Relaxed structures: MoP

Biaxial strain was applied to MoP in the (0001) plane. Positive strain is tensile. The atoms and the rest of the lattice relaxed, so that the only stress is the imposed one.

MoP (P-6m2), +1.2% biaxial strain in the (0001) plane, relaxed in PBE (Quantum ESPRESSO):
{"group": "P-6m2", "cell": {"a": 3.278, "c": 3.17}, "sites": [["Mo", "1e", "2/3", "1/3", 0], ["P", "1b", 0, 0, 0.5]]}

MoP (P-6m2), +2.4% biaxial strain in the (0001) plane, relaxed in PBE (Quantum ESPRESSO):
{"group": "P-6m2", "cell": {"a": 3.317, "c": 3.148}, "sites": [["Mo", "1e", "2/3", "1/3", 0], ["P", "1b", 0, 0, 0.5]]}

MoP (P-6m2), +3.6% biaxial strain in the (0001) plane, relaxed in PBE (Quantum ESPRESSO):
{"group": "P-6m2", "cell": {"a": 3.356, "c": 3.126}, "sites": [["Mo", "1e", "2/3", "1/3", 0], ["P", "1b", 0, 0, 0.5]]}

MoP (P-6m2), +3.6% biaxial strain in the (0001) plane, other dimensions held, relaxed in PBE (Quantum ESPRESSO):
{"group": "P-6m2", "cell": {"a": 3.356, "c": 3.193}, "sites": [["Mo", "1e", "2/3", "1/3", 0], ["P", "1b", 0, 0, 0.5]]}
